Crystal record: Sc2Ga2As3N (I4/mmm)

This crystal was built from ScInN2 (P4/mmm; itself made from ScN by substitution) by replacing 75% of the N by As in an ordered pattern, then replacing In by Ga.

VASP relaxed the cell in PBEsol, with PBE PAW potentials (N, Sc_sv, Ga_d, As), a 520 eV cutoff, Gaussian smearing of 0.1 eV. A copy was also relaxed with the machine-learned potential MACE-MPA-0 and r2SCAN (our DFT code).

Computing times, on virtual CPUs of a shared Intel Xeon (Granite Rapids) server
Method | k-points | One run
PBEsol (VASP) | 8×8×8 | not given
r2SCAN (our DFT code) | 8×8×8 | 2.2 min on 1 CPU
MACE-MPA-0 | n/a | under 1 s on 1 CPU
One run is the wall time to compute the 8-atom cell from scratch, at fixed geometry with those k-points, plus any analysis of its bands, orbitals and charges, which differs between methods.

A machine-learned potential finds that this structure, once disturbed, distorts and gains at least 23 meV per atom. The density of states is a broadened average over interpolated bands, and can be 20% or more from the value at the Fermi level itself.

data_Sc2Ga2As3N
_symmetry_space_group_name_H-M 'I4/mmm'
_symmetry_Int_Tables_number 139
_cell_length_a 5.031
_cell_length_b 5.031
_cell_length_c 11.06
_cell_angle_alpha 90
_cell_angle_beta 90
_cell_angle_gamma 90
loop_
_atom_site_label
_atom_site_fract_x
_atom_site_fract_y
_atom_site_fract_z
As1 0 0.5 0.25
As2 0 0 0
N1 0 0 0.5
Sc1 0 0.5 0
Ga1 0 0 0.3215

Property | PBEsol | MACE-MPA-0 | r2SCAN
Formation energy (eV/atom) | −0.658 | −0.625 | −0.739
Volume per atom (Å³) | 17.50 | 18.12 | 17.84
Bulk modulus (GPa) | n/a | 92 | n/a
Density of states at E_F (states/eV per atom) | 0.19 | n/a | 0.16
Shear modulus (GPa) | n/a | 44 | n/a
Highest phonon at Γ (cm⁻¹) | n/a | 503 | n/a

It has no band gap in PBEsol, and the states at the Fermi level are mainly As p and Sc d.

At 0 K, PBEsol in our DFT code finds it unstable, with imaginary vibration at the zone centre (down to 172i cm⁻¹).